Relaxed structures: BaSrTi2O6

In BaSrTi2O6, every Ti atom was replaced by Zr, Nb or Hf. Each began in the structure of BaSrTi2O6, and the atoms and the lattice relaxed within its symmetry.

BaSrZr2O6 (R3m), unstable to distortion according to a learned potential, relaxed in LDA:
{"group": "R3m", "cell": {"a": 5.825, "c": 14.336}, "sites": [["Ba", "3a", 0, 0, 0.5012], ["O", "9b", 0.1685, 0.337, 0.3279], ["O", "9b", 0.1712, 0.3424, 0.8252], ["Sr", "3a", 0, 0, 0.012], ["Zr", "3a", 0, 0, 0.2496], ["Zr", "3a", 0, 0, 0.7491]]}

BaSrNb2O6 (Fm-3m), relaxed in LDA:
{"group": "Fm-3m", "cell": {"a": 8.029}, "sites": [["Ba", "4a", 0, 0, 0], ["Nb", "8c", 0.25, 0.25, 0.25], ["O", "24d", 0, 0.25, 0.25], ["Sr", "4b", 0, 0, 0.5]]}

BaSrNb2O6 (R-3m), held on the lattice of BaSrTi2O6, relaxed in LDA:
{"group": "R-3m", "cell": {"a": 5.514, "c": 13.519}, "sites": [["Ba", "3b", 0, 0, 0.5], ["Nb", "6c", 0, 0, 0.25], ["O", "9d", 0, 0.5, 0.5], ["O", "9e", 0, 0.5, 0], ["Sr", "3a", 0, 0, 0]]}
